Relaxed structures: Mg5Cd3S8

A uniaxial stress strained Mg5Cd3S8 along [100]. Positive strain is tensile. The atoms and the rest of the lattice relaxed, so that the only stress is the imposed one.

Mg5Cd3S8 (P-4), -0.5% uniaxial strain along [100], relaxed in PBEsol (VASP):
{"group": "P2", "cell": {"a": 5.682, "b": 11.468, "c": 5.722, "beta": 90.0}, "sites": [["Cd", "1b", 0, 0.7468, 0.5], ["Cd", "1c", 0.5, 0.2532, 0], ["Cd", "1d", 0.5, 0, 0.5], ["Mg", "1a", 0, 0.5, 0], ["Mg", "1a", 0, 0, 0], ["Mg", "1b", 0, 0.2521, 0.5], ["Mg", "1c", 0.5, 0.7479, 0], ["Mg", "1d", 0.5, 0.5, 0.5], ["S", "2e", 0.2376, 0.1263, 0.2498], ["S", "2e", 0.2432, 0.3793, 0.7427], ["S", "2e", 0.2498, 0.8737, 0.7621], ["S", "2e", 0.2574, 0.6207, 0.2433]]}

Mg5Cd3S8 (P-4), +0.5% uniaxial strain along [100], relaxed in PBEsol (VASP):
{"group": "P2", "cell": {"a": 5.698, "b": 11.42, "c": 5.739, "beta": 90.0}, "sites": [["Cd", "1b", 0, 0.2532, 0.5], ["Cd", "1c", 0.5, 0.7468, 0], ["Cd", "1d", 0.5, 0, 0.5], ["Mg", "1a", 0, 0, 0], ["Mg", "1a", 0, 0.5, 0], ["Mg", "1b", 0, 0.7479, 0.5], ["Mg", "1c", 0.5, 0.2521, 0], ["Mg", "1d", 0.5, 0.5, 0.5], ["S", "2e", 0.2377, 0.8737, 0.2498], ["S", "2e", 0.2433, 0.6207, 0.7428], ["S", "2e", 0.2499, 0.1263, 0.7621], ["S", "2e", 0.2574, 0.3793, 0.2434]]}

Mg5Cd3S8 (P-4), +1% uniaxial strain along [100], relaxed in PBEsol (VASP):
{"group": "P2", "cell": {"a": 5.686, "b": 11.396, "c": 5.767, "beta": 90.0}, "sites": [["Cd", "1b", 0, 0.2533, 0.5], ["Cd", "1c", 0.5, 0.7468, 0], ["Cd", "1d", 0.5, 0.9999, 0.5], ["Mg", "1a", 0, 0, 0], ["Mg", "1a", 0, 0.5, 0], ["Mg", "1b", 0, 0.7478, 0.5], ["Mg", "1c", 0.5, 0.2521, 0], ["Mg", "1d", 0.5, 0.5, 0.5], ["S", "2e", 0.2376, 0.8737, 0.2498], ["S", "2e", 0.2433, 0.6207, 0.7429], ["S", "2e", 0.2499, 0.1263, 0.7619], ["S", "2e", 0.2574, 0.3793, 0.2434]]}

Mg5Cd3S8 (P-4), +1% uniaxial strain along [100], other dimensions held, relaxed in PBEsol (VASP):
{"group": "P2", "cell": {"a": 5.71, "b": 11.444, "c": 5.767, "beta": 90.0}, "sites": [["Cd", "1b", 0, 0.7468, 0.5], ["Cd", "1c", 0.5, 0.2531, 0], ["Cd", "1d", 0.5, 0, 0.5], ["Mg", "1a", 0, 0, 0], ["Mg", "1a", 0, 0.5, 0], ["Mg", "1b", 0, 0.2521, 0.5], ["Mg", "1c", 0.5, 0.7479, 0], ["Mg", "1d", 0.5, 0.5, 0.5], ["S", "2e", 0.2379, 0.1263, 0.7501], ["S", "2e", 0.2434, 0.3793, 0.2571], ["S", "2e", 0.2499, 0.8737, 0.2382], ["S", "2e", 0.2572, 0.6207, 0.7565]]}
